Magnetic moments of MnNi6Ge6 (P6/mmm)

The starting structure is that of TiFe6Ge6 (P6/mmm), with Fe replaced by Ni, and Ti replaced by Mn.

Method
VASP relaxed the atoms and the lattice in PBE, with PBE PAW potentials (Mn_pv, Ni_pv, Ge_d), a 520 eV cutoff, Gaussian smearing of 0.1 eV and 5×5×5 k-points along the computed cell's own vectors. The spins are collinear and spin–orbit coupling is left out, so no moment has an orbital part. An atom's moment is the part within a sphere round it, so the atoms' moments needn't add up to the cell's. In a test, such moments on V to Ni lay typically 0.2 to 0.4 μB from measured ordered moments. In a test, a search of spin orders like the one below ended with antiparallel spins for three in four known antiferromagnets, and with parallel ones for seven in eight ferromagnets.

Computing times, on virtual CPUs of a shared server
Method | k-points | Work | Runs | Total CPU time
PBE (VASP) | 5×5×5 | 1 cell of 26 atoms, relaxed | 9 | 11 h
A total includes any relaxation, mostly from another method's geometry, and further runs for band edges, spin states, other properties or references, whose cells and meshes can differ.

The PBE formation energy is against the pure elements, each relaxed by the same method, and has no fitted corrections. In a test on known compounds, such values lay typically 0.05 eV per atom from measured enthalpies, and over 0.18 in one case of ten. It doesn't show whether the crystal is stable against other compounds.

Results
Net spin moment of the 26-atom cell: PBE gives 0.00 μB
Formation energy: PBE gives −0.221 eV/atom
Volume: PBE gives 13.27 Å³ per atom

In PBE the state given has antiparallel spins that cancel, and no gap or one of under 0.1 eV. Its spins started with sizes of 4 μB on Mn. The cell was doubled to hold this order. The crystal was first relaxed from a start with parallel spins, and two other patterns of signs were then tried at that geometry. The lower lay 36 meV per atom of Mn below the first state, so it was relaxed in its turn and is the one given. The first had parallel spins, with a net moment of 6.40 μB for this cell. An order that wasn't tried may lie lower. The relaxation kept the symmetry of the atoms and their starting spins. Any distortions of under 0.02 Å were then averaged out.

Structure
The crystal is hexagonal (P6/mmm). Its 26-atom cell in fractional coordinates:
a, b, c = 5.066, 8.774, 9.267 Å; α, β, γ = 61.75°, 105.86°, 90°
Mn 0 0 0
Mn 0.5 0.5 0
Ni 0.8748 0.1252 0.2496
Ni 0.6248 0.8752 0.2496
Ni 0.3748 0.1252 0.2496
Ni 0.1252 0.8748 0.7504
Ni 0.8752 0.6248 0.7504
Ni 0.6252 0.8748 0.7504
Ni 0.3748 0.6252 0.2496
Ni 0.1248 0.3752 0.2496
Ni 0.8748 0.6252 0.2496
Ni 0.6252 0.3748 0.7504
Ni 0.3752 0.1248 0.7504
Ni 0.1252 0.3748 0.7504
Ge 0.75 0.9167 0.5
Ge 0.25 0.0833 0.5
Ge 0.5 0.1667 0
Ge 0 0.3333 0
Ge 0.3345 0.6655 0.6691
Ge 0.1655 0.8345 0.3309
Ge 0.25 0.4167 0.5
Ge 0.75 0.5833 0.5
Ge 0 0.6667 0
Ge 0.5 0.8333 0
Ge 0.8345 0.1655 0.6691
Ge 0.6655 0.3345 0.3309

Spin moments in μB, in the same order of atoms:
PBE: 3.42 −3.42 0.00 0.05 0.00 0.00 −0.05 0.00 0.00 −0.05 0.00 0.00 0.05 0.00 0.00 0.00 −0.02 0.02 0.03 −0.03 0.00 0.00 0.02 −0.02 −0.03 0.03